Pt3S2O2Te2 (Cm)

This crystal was derived from Pt3S2Se2Te2 (Cm; itself made from PtSe2 by substitution) by replacing Se by O.

We optimised the atoms and lattice with plane-wave PBEsol in our DFT code, keeping the symmetry. For comparison we relaxed it with r2SCAN (our DFT code), the hybrid HSE06 (our DFT code) and optPBE-vdW (VASP).

Computing times, on virtual CPUs of a shared Intel Xeon server
Method | k-points | One run
PBEsol (our DFT code) | 8×6×8 | 2.9 min on 1 CPU
optPBE-vdW (VASP) | 8×6×8 | not given
r2SCAN (our DFT code) | 8×6×8 | 2.8 min on 1 CPU
HSE06 (our DFT code) | 8×6×8 | 2.7 min on 8 CPUs
One run is the wall time to compute the 9-atom cell from scratch, at fixed geometry with those k-points, plus any analysis of its bands, orbitals and charges, which differs between methods.

The formation energy's elemental references include the S8 molecule. optPBE-vdW is a nonlocal van der Waals functional whose exchange was fitted to molecular dimers. The density of states is a broadened average over interpolated bands, and can be 20% or more from the value at the Fermi level itself.

Monoclinic, Cm (No. 8), with a = 18.610 Å, b = 3.615 Å, c = 4.520 Å, β = 91.8°
S 2a (0.8909, 0, 0.774), 2a (0.7834, 0, 0.283)
O 2a (0.4521, 0, 0.251), 2a (0.1043, 0, 0.229)
Te 2a (0.2211, 0, 0.726), 2a (0.5473, 0, 0.666)
Pt 2a (0.9988, 0, 0.011), 2a (0.3412, 0, 0.034), 2a (0.6608, 0, 0.027)

At 0 K, PBEsol finds no imaginary vibration at the zone centre.

Property | PBEsol | r2SCAN | HSE06 | optPBE-vdW
Formation energy (eV/atom) | −0.320 | −0.324 | −0.263 | −0.362
Volume per atom (Å³) | 16.88 | 18.03 | 18.55 | 18.23
Bulk modulus (GPa) | 77 | 54 | n/a | n/a
Density of states within 0.4 eV of E_F (states/eV per atom) | 0.22 | 0.14 | n/a | 0.22
Shear modulus (GPa) | 39 | 33 | n/a | n/a
Debye temperature from elasticity (K) | 253 | 234 | n/a | n/a

It has no band gap in PBEsol, and the states at the Fermi level are mainly Pt d, Te p and S p. The machine-learned potential SevenNet-0 has no result, as it relaxes the crystal to another structure.